Cubic PbPo from first principles

This crystal was built from CdPo (F-43m) by replacing Cd by Pb.

Structure relaxed by r2SCAN in our DFT code. Relaxed separately: the hybrid HSE06 (our DFT code), PBEsol (our DFT code) and r2SCAN+SOC (our DFT code).

Computing times, on virtual CPUs of a shared AMD EPYC server
Method | k-points | One run
r2SCAN (our DFT code) | 9×9×9 | 33 s on 1 CPU
r2SCAN (VASP) | 9×9×9 | not given
PBEsol (our DFT code) | 9×9×9 | 25 s on 1 CPU
SCAN+rVV10 (VASP) | 9×9×9 | not given
r2SCAN+SOC (our DFT code) | 9×9×9 | 85 s on 1 CPU
PBEsol0 (PySCF) | 5×5×5 | not given
HSE06 (our DFT code) | 9×9×9 | 2.4 min on 8 CPUs
RPA@r2SCAN (VASP) | n/a | not given
One run is the wall time to compute the 2-atom cell from scratch, at fixed geometry with those k-points, plus any analysis of its bands, orbitals and charges, which differs between methods. The RPA's time for a cell covers about twenty starts of its program, on the primitive cell and several k-meshes, which count as one run.

Spin-orbit coupling splits the 6p bands of Po by 2 eV or more, so the gaps, masses and densities of states of a method without it are rough.

The crystal is cubic (F-43m). Its primitive cell in extended XYZ format, in Å:
2
Lattice="0 3.7106 3.7106 3.7106 0 3.7106 3.7106 3.7106 0" pbc="T T T"
Pb 0 0 0
Po 5.566 5.566 5.566

Property | r2SCAN | HSE06 | PBEsol | r2SCAN+SOC
Band gap (eV) | 0.39 | 0.56 | 0.12 | 0.00
Formation energy (eV/atom) | −0.141 | −0.142 | 0.032 | −0.067
Volume per atom (Å³) | 51.09 | 51.11 | 49.41 | 51.26
Harmonic-mean electron mass (m_e) | 0.489 | 0.483 | n/a | n/a
Harmonic-mean hole mass (m_e) | 0.35 | 0.33 | n/a | n/a
Highest TO phonon at Γ (cm⁻¹) | n/a | 89 | 91 | n/a

In r2SCAN the gap is indirect; the valence edge is mainly Po p; the conduction edge is mainly Pb p. The hybrid PBEsol0 in the program PySCF disagrees on the band gap, giving 1.01 eV.

At 0 K, r2SCAN finds it unstable against strain. The RPA's numerical error is about 5 meV per atom in a crystal with a clear gap and 15 in one without, or at times three times that, so it doesn't resolve smaller differences. In RPA@r2SCAN (VASP), at the r2SCAN geometry, this crystal's formation energy from the elements is −0.016 eV/atom.